Relaxed structures: HfSSe

In HfSSe, one Hf atom in 8 (next to 6 Se) was replaced by Zr or Sb. All runs used one cell of 24 atoms, in which the atoms and the lattice relaxed.

HfSSe (P-3m1), relaxed in PBE+D3(BJ) (VASP):
{"group": "P-3m1", "cell": {"a": 3.657, "c": 11.842}, "sites": [["Hf", "1a", 0, 0, 0], ["Hf", "1b", 0, 0, 0.5], ["S", "2d", "1/3", "2/3", 0.6206], ["Se", "2d", "1/3", "2/3", 0.1358]]}

HfSSe (P-3m1), relaxed in rev-vdW-DF2 (CP2K):
{"group": "P-3m1", "cell": {"a": 3.682, "c": 12.013}, "sites": [["Hf", "1a", 0, 0, 0], ["Hf", "1b", 0, 0, 0.5], ["S", "2d", "1/3", "2/3", 0.6185], ["Se", "2d", "1/3", "2/3", 0.134]]}

Zr substituting for Hf (next to 6 Se) in HfSSe (P-3m1), 1 in 8, relaxed in PBE+D3(BJ) (VASP):
{"group": "P-3m1", "cell": {"a": 7.319, "c": 11.836}, "sites": [["Hf", "1b", 0, 0, 0.5], ["Hf", "3e", 0, 0.5, 0], ["Hf", "3f", 0, 0.5, 0.5], ["S", "2d", "1/3", "2/3", 0.3795], ["S", "6i", 0.1667, 0.3333, 0.6205], ["Se", "2d", "1/3", "2/3", 0.8642], ["Se", "6i", 0.1678, 0.3357, 0.1364], ["Zr", "1a", 0, 0, 0]]}

Zr substituting for Hf (next to 6 Se) in HfSSe (P-3m1), 1 in 8, relaxed in rev-vdW-DF2 (CP2K):
{"group": "P-3m1", "cell": {"a": 7.373, "c": 12.014}, "sites": [["Hf", "1b", 0, 0, 0.5], ["Hf", "3e", 0, 0.5, 0], ["Hf", "3f", 0, 0.5, 0.5], ["S", "2d", "1/3", "2/3", 0.3817], ["S", "6i", 0.1667, 0.3333, 0.6184], ["Se", "2d", "1/3", "2/3", 0.8661], ["Se", "6i", 0.1681, 0.3361, 0.1348], ["Zr", "1a", 0, 0, 0]]}

Sb substituting for Hf (next to 6 Se) in HfSSe (P-3m1), 1 in 8, relaxed in PBE+D3(BJ) (VASP):
{"group": "P-3m1", "cell": {"a": 7.375, "c": 11.862}, "sites": [["Hf", "1b", 0, 0, 0.5], ["Hf", "3e", 0, 0.5, 0], ["Hf", "3f", 0, 0.5, 0.5], ["S", "2d", "1/3", "2/3", 0.3804], ["S", "6i", 0.1668, 0.3336, 0.619], ["Sb", "1a", 0, 0, 0], ["Se", "2d", "1/3", "2/3", 0.8652], ["Se", "6i", 0.1713, 0.3427, 0.1367]]}

Sb substituting for Hf (next to 6 Se) in HfSSe (P-3m1), 1 in 8, relaxed in rev-vdW-DF2 (CP2K):
{"group": "P-3m1", "cell": {"a": 7.434, "c": 12.032}, "sites": [["Hf", "1b", 0, 0, 0.5], ["Hf", "3e", 0, 0.5, 0], ["Hf", "3f", 0, 0.5, 0.5], ["S", "2d", "1/3", "2/3", 0.3827], ["S", "6i", 0.1668, 0.3336, 0.617], ["Sb", "1a", 0, 0, 0], ["Se", "2d", "1/3", "2/3", 0.8669], ["Se", "6i", 0.1729, 0.3458, 0.1359]]}
